Relaxed structures: GaAl3N4

In GaAl3N4, every N atom was replaced by As or Sb. Each began in the structure of GaAl3N4, and the atoms and the lattice relaxed within its symmetry.

GaAl3N4 (I-42m), relaxed in PBEsol (VASP):
{"group": "I-42m", "cell": {"a": 4.407, "c": 8.812}, "sites": [["Al", "2a", 0, 0, 0], ["Al", "4d", 0, 0.5, 0.25], ["Ga", "2b", 0, 0, 0.5], ["N", "8i", 0.244, 0.244, 0.8724]]}

GaAl3N4 (I-42m), relaxed in PBE+D3 (CP2K):
{"group": "I-42m", "cell": {"a": 4.417, "c": 8.83}, "sites": [["Al", "2a", 0, 0, 0], ["Al", "4d", 0, 0.5, 0.25], ["Ga", "2b", 0, 0, 0.5], ["N", "8i", 0.2421, 0.2421, 0.8717]]}

GaAl3As4 (I-42m), relaxed in PBEsol (VASP):
{"group": "I-42m", "cell": {"a": 5.678, "c": 11.356}, "sites": [["Al", "2a", 0, 0, 0], ["Al", "4d", 0, 0.5, 0.25], ["As", "8i", 0.2497, 0.2497, 0.375], ["Ga", "2b", 0, 0, 0.5]]}

GaAl3As4 (I-42m), relaxed in PBE+D3 (CP2K):
{"group": "I-42m", "cell": {"a": 5.709, "c": 11.418}, "sites": [["Al", "2a", 0, 0, 0], ["Al", "4d", 0, 0.5, 0.25], ["As", "8i", 0.2489, 0.2489, 0.8745], ["Ga", "2b", 0, 0, 0.5]]}

GaAl3Sb4 (I-42m), relaxed in PBEsol (VASP):
{"group": "I-42m", "cell": {"a": 6.156, "c": 12.312}, "sites": [["Al", "2a", 0, 0, 0], ["Al", "4d", 0, 0.5, 0.25], ["Ga", "2b", 0, 0, 0.5], ["Sb", "8i", 0.2486, 0.2486, 0.3754]]}

GaAl3Sb4 (I-42m), relaxed in PBE+D3 (CP2K):
{"group": "I-42m", "cell": {"a": 6.204, "c": 12.409}, "sites": [["Al", "2a", 0, 0, 0], ["Al", "4d", 0, 0.5, 0.25], ["Ga", "2b", 0, 0, 0.5], ["Sb", "8i", 0.2499, 0.2499, 0.8749]]}
